Relaxed structures: VCo2Si6

In VCo2Si6, one Si atom in 24 (next to 1 Co, 3 Si and 3 V) was replaced by As, In or Sn. All runs used one cell of 36 atoms, in which the atoms and the lattice relaxed.

As substituting for Si (next to 1 Co, 3 Si and 3 V) in VCo2Si6 (P-3m1), 1 in 24, relaxed in PBE (VASP):
{"group": "P3m1", "cell": {"a": 7.331, "c": 10.649}, "sites": [["As", "1a", 0, 0, 0.8734], ["Co", "1a", 0, 0, 0.6557], ["Co", "1c", "2/3", "1/3", 0.348], ["Co", "3d", 0.0023, 0.5011, 0.653], ["Co", "3d", 0.1662, 0.3325, 0.3467], ["Si", "1a", 0, 0, 0.4351], ["Si", "1b", "1/3", "2/3", 0.2587], ["Si", "1b", "1/3", "2/3", 0.7438], ["Si", "1c", "2/3", "1/3", 0.136], ["Si", "1c", "2/3", "1/3", 0.5667], ["Si", "3d", 0.0005, 0.5002, 0.4336], ["Si", "3d", 0.1665, 0.333, 0.566], ["Si", "3d", 0.1674, 0.3348, 0.1339], ["Si", "3d", 0.3332, 0.1666, 0.2572], ["Si", "3d", 0.3395, 0.1697, 0.7363], ["Si", "3d", 0.5005, 0.0011, 0.8664], ["V", "1b", "1/3", "2/3", 0.0002], ["V", "3d", 0.341, 0.1705, 0.001]]}

In substituting for Si (next to 1 Co, 3 Si and 3 V) in VCo2Si6 (P-3m1), 1 in 24, relaxed in PBE (VASP):
{"group": "P3m1", "cell": {"a": 7.339, "c": 10.763}, "sites": [["Co", "1a", 0, 0, 0.6462], ["Co", "1c", "2/3", "1/3", 0.3551], ["Co", "3d", 0.0042, 0.5021, 0.6519], ["Co", "3d", 0.1668, 0.3336, 0.3444], ["In", "1a", 0, 0, 0.8847], ["Si", "1a", 0, 0, 0.4308], ["Si", "1b", "1/3", "2/3", 0.2553], ["Si", "1b", "1/3", "2/3", 0.7469], ["Si", "1c", "2/3", "1/3", 0.1469], ["Si", "1c", "2/3", "1/3", 0.5689], ["Si", "3d", 0.002, 0.501, 0.4336], ["Si", "3d", 0.1664, 0.3328, 0.5626], ["Si", "3d", 0.1677, 0.3353, 0.1319], ["Si", "3d", 0.3314, 0.1657, 0.2566], ["Si", "3d", 0.3379, 0.169, 0.7348], ["Si", "3d", 0.5021, 0.0042, 0.8645], ["V", "1b", "1/3", "2/3", 0.9987], ["V", "3d", 0.3731, 0.1866, 0.0084]]}

Sn substituting for Si (next to 1 Co, 3 Si and 3 V) in VCo2Si6 (P-3m1), 1 in 24, relaxed in PBE (VASP):
{"group": "P3m1", "cell": {"a": 7.354, "c": 10.721}, "sites": [["Co", "1a", 0, 0, 0.6495], ["Co", "1c", "2/3", "1/3", 0.3565], ["Co", "3d", 0.0044, 0.5022, 0.6519], ["Co", "3d", 0.1665, 0.3331, 0.344], ["Si", "1a", 0, 0, 0.4316], ["Si", "1b", "1/3", "2/3", 0.2548], ["Si", "1b", "1/3", "2/3", 0.7458], ["Si", "1c", "2/3", "1/3", 0.1492], ["Si", "1c", "2/3", "1/3", 0.5695], ["Si", "3d", 0.0023, 0.5012, 0.4333], ["Si", "3d", 0.1662, 0.3324, 0.5628], ["Si", "3d", 0.1671, 0.3343, 0.1297], ["Si", "3d", 0.3305, 0.1653, 0.255], ["Si", "3d", 0.3389, 0.1695, 0.7371], ["Si", "3d", 0.5008, 0.0015, 0.8644], ["Sn", "1a", 0, 0, 0.8902], ["V", "1b", "1/3", "2/3", 0.9992], ["V", "3d", 0.3811, 0.1905, 0.0065]]}
